Relaxed structures: ZnGeH6

In ZnGeH6, one Zn atom in 4 was replaced by Li, Cu or Sb. All runs used one cell of 32 atoms, in which the atoms and the lattice relaxed.

ZnGeH6 (R-3), relaxed in r2SCAN (VASP):
{"group": "R-3", "cell": {"a": 4.848, "c": 11.876}, "sites": [["Ge", "3b", 0, 0, 0.5], ["H", "18f", 0.0077, 0.4998, 0.2481], ["Zn", "3a", 0, 0, 0]]}

ZnGeH6 (R-3), relaxed in PBEsol (Quantum ESPRESSO):
{"group": "R-3", "cell": {"a": 4.86, "c": 11.897}, "sites": [["Ge", "3b", 0, 0, 0.5], ["H", "18f", 0.0058, 0.5, 0.2486], ["Zn", "3a", 0, 0, 0]]}

ZnGeH6 (R-3), relaxed in MS-B86bl (VASP):
{"group": "R-3", "cell": {"a": 4.901, "c": 12.007}, "sites": [["Ge", "3b", 0, 0, 0.5], ["H", "18f", 0.0099, 0.5035, 0.2475], ["Zn", "3a", 0, 0, 0]]}

Li substituting for Zn in ZnGeH6 (R-3), 1 in 4, relaxed in r2SCAN (VASP):
{"group": "R-3", "cell": {"a": 9.135, "c": 12.101}, "sites": [["Ge", "3b", 0, 0, 0.5], ["Ge", "9d", 0, 0.5, 0.5], ["H", "18f", 0.0061, 0.804, 0.2429], ["H", "18f", 0.0158, 0.7054, 0.7386], ["H", "18f", 0.0232, 0.8426, 0.9018], ["H", "18f", 0.039, 0.1637, 0.4208], ["Li", "3a", 0, 0, 0], ["Zn", "9e", 0, 0.5, 0]]}

Li substituting for Zn in ZnGeH6 (R-3), 1 in 4, relaxed in PBEsol (Quantum ESPRESSO):
{"group": "R-3", "cell": {"a": 8.736, "c": 12.286}, "sites": [["Ge", "3b", 0, 0, 0.5], ["Ge", "9d", 0, 0.5, 0.5], ["H", "18f", 0.0002, 0.8209, 0.8975], ["H", "18f", 0.0014, 0.6458, 0.4007], ["H", "18f", 0.0061, 0.8221, 0.2438], ["H", "18f", 0.0233, 0.1666, 0.4212], ["Li", "3a", 0, 0, 0], ["Zn", "9e", 0, 0.5, 0]]}

Li substituting for Zn in ZnGeH6 (R-3), 1 in 4, relaxed in MS-B86bl (VASP):
{"group": "R-3", "cell": {"a": 9.67, "c": 12.091}, "sites": [["Ge", "3b", 0, 0, 0.5], ["Ge", "9d", 0, 0.5, 0.5], ["H", "18f", 0.0107, 0.7758, 0.2371], ["H", "18f", 0.0171, 0.7389, 0.7366], ["H", "18f", 0.0511, 0.8684, 0.9041], ["H", "18f", 0.0806, 0.1617, 0.4206], ["Li", "3a", 0, 0, 0], ["Zn", "9e", 0, 0.5, 0]]}

Cu substituting for Zn in ZnGeH6 (R-3), 1 in 4, relaxed in r2SCAN (VASP):
{"group": "R-3", "cell": {"a": 9.416, "c": 11.704}, "sites": [["Cu", "3a", 0, 0, 0], ["Ge", "3b", 0, 0, 0.5], ["Ge", "9d", 0, 0.5, 0.5], ["H", "18f", 0.0175, 0.2829, 0.2275], ["H", "18f", 0.0216, 0.2333, 0.7344], ["H", "18f", 0.0297, 0.1591, 0.4168], ["H", "18f", 0.0786, 0.165, 0.9186], ["Zn", "9e", 0, 0.5, 0]]}

Cu substituting for Zn in ZnGeH6 (R-3), 1 in 4, relaxed in PBEsol (Quantum ESPRESSO):
{"group": "R-3", "cell": {"a": 9.385, "c": 11.659}, "sites": [["Cu", "3a", 0, 0, 0], ["Ge", "3b", 0, 0, 0.5], ["Ge", "9d", 0, 0.5, 0.5], ["H", "18f", 0.0233, 0.2871, 0.2234], ["H", "18f", 0.024, 0.1592, 0.4156], ["H", "18f", 0.0248, 0.2325, 0.7297], ["H", "18f", 0.073, 0.1635, 0.9191], ["Zn", "9e", 0, 0.5, 0]]}

Cu substituting for Zn in ZnGeH6 (R-3), 1 in 4, relaxed in MS-B86bl (VASP):
{"group": "R-3", "cell": {"a": 9.687, "c": 11.884}, "sites": [["Cu", "3a", 0, 0, 0], ["Ge", "3b", 0, 0, 0.5], ["Ge", "9d", 0, 0.5, 0.5], ["H", "18f", 0.0009, 0.2577, 0.2427], ["H", "18f", 0.0091, 0.2472, 0.7472], ["H", "18f", 0.066, 0.1619, 0.4188], ["H", "18f", 0.0827, 0.166, 0.9171], ["Zn", "9e", 0, 0.5, 0]]}

Sb substituting for Zn in ZnGeH6 (R-3), 1 in 4, relaxed in r2SCAN (VASP):
{"group": "R-3", "cell": {"a": 10.0, "c": 12.25}, "sites": [["Ge", "3b", 0, 0, 0.5], ["Ge", "9d", 0, 0.5, 0.5], ["H", "18f", 0.0048, 0.2509, 0.7539], ["H", "18f", 0.0069, 0.7519, 0.7519], ["H", "18f", 0.0815, 0.163, 0.4185], ["H", "18f", 0.0839, 0.9072, 0.9116], ["Sb", "3a", 0, 0, 0], ["Zn", "9e", 0, 0.5, 0]]}

Sb substituting for Zn in ZnGeH6 (R-3), 1 in 4, relaxed in PBEsol (Quantum ESPRESSO):
{"group": "R-3", "cell": {"a": 10.008, "c": 12.255}, "sites": [["Ge", "3b", 0, 0, 0.5], ["Ge", "9d", 0, 0.5, 0.5], ["H", "18f", 0.0036, 0.7525, 0.7525], ["H", "18f", 0.0045, 0.2528, 0.7516], ["H", "18f", 0.0821, 0.1642, 0.4179], ["H", "18f", 0.0859, 0.1761, 0.912], ["Sb", "3a", 0, 0, 0], ["Zn", "9e", 0, 0.5, 0]]}

Sb substituting for Zn in ZnGeH6 (R-3), 1 in 4, relaxed in MS-B86bl (VASP):
{"group": "R-3", "cell": {"a": 10.104, "c": 12.379}, "sites": [["Ge", "3b", 0, 0, 0.5], ["Ge", "9d", 0, 0.5, 0.5], ["H", "18f", 0.0066, 0.2508, 0.7558], ["H", "18f", 0.0102, 0.7523, 0.7523], ["H", "18f", 0.0811, 0.9051, 0.9118], ["H", "18f", 0.0814, 0.9186, 0.4186], ["Sb", "3a", 0, 0, 0], ["Zn", "9e", 0, 0.5, 0]]}
